Computed properties of IrPtSi2 (P4/mmm)

IrPtSi2 was derived from IrPtAl2 (P4/mmm; itself made from IrAl by substitution) by replacing Al by Si.

Method
The DFT code relaxed the cell in PBEsol, with the DFT code's soft PAW datasets, plane waves to 420 eV, Gaussian smearing of 0.1 eV. A copy was also relaxed with the machine-learned potential PET-OMat-S.

Computing times, on virtual CPUs of a shared Intel Xeon (Granite Rapids) server
Method | k-points | Work | Runs | Total CPU time
PBEsol | 14×14×6 | 4 cells of 4 atoms, relaxed, some with phonons, elastic constants and plasma energy | 107 | 5.5 h
PET-OMat-S | n/a | 4 cells of 4 atoms, relaxed, some with phonons and elastic constants | 80 | 0.5 min
This crystal was computed as one of a series. A total includes any relaxation, mostly from another method's geometry, and further runs for band edges, spin states, other properties or references, whose cells and meshes can differ.

A machine-learned potential finds that this structure, once disturbed, distorts and gains at least 331 meV per atom. PBEsol: This metal's shear constants change too much with the k-mesh or smearing to give. The plasma energy is the unscreened one, from the bands' slopes on the Fermi surface, which was sampled on a fine grid of its own, and not on the k-mesh. It is not the plasmon's energy, which is shifted by transitions between bands. Among metals that have been measured, Drude fits to optical data mostly come within 10% of such values for simple and noble metals. They are up to about 40% lower for transition metals and their compounds, and lower still for strongly correlated ones. The mean over directions is a root mean square. Spin-orbit coupling can matter with Ir and Pt: in tests on metals with 5d elements, it lowered the plasma energy by 5% typically and 17% at most. The product ρλ of resistivity and mean free path follows from the Fermi surface alone, which was sampled on a fine grid of its own, and not on the k-mesh. It assumes one mean free path λ for all electrons, and gives neither ρ nor λ by itself. The smaller it is, the less resistivity a thin film's or wire's surfaces add. As a guide to real films it is rough: among metals that have been measured, fits to resistivity against thickness match it for some, and are larger for most, at times tenfold. The mean over directions is a harmonic one, and can be far from the value in any one direction: here the values in the basal plane and along c differ by a factor of up to 1.5. Spin-orbit coupling can matter with Ir and Pt: in tests on W and Pt, it raised ρλ by 10 to 25%.

Structure
The crystal is tetragonal, P4/mmm (No. 123), with a = 2.894 Å, c = 6.501 Å. Its sites are Si 2g (0, 0, 0.244); Ir 1c (1/2, 1/2, 0); Pt 1d (1/2, 1/2, 1/2).

Properties
Method | Formation energy (eV/atom) | Volume per atom (Å³) | Drude plasma energy (mean over directions), in eV | Resistivity times mean free path, ρλ (mean over directions), in 10⁻¹⁶ Ω m²
PBEsol | −0.304 | 13.61 | 7.52 | 6.65
PET-OMat-S | −0.237 | 14.05 | n/a | n/a

It has no band gap in PBEsol, and the states at the Fermi level are mainly Ir d and Si p.

Stability
At 0 K, PET-OMat-S finds almost no stiffness against one strain.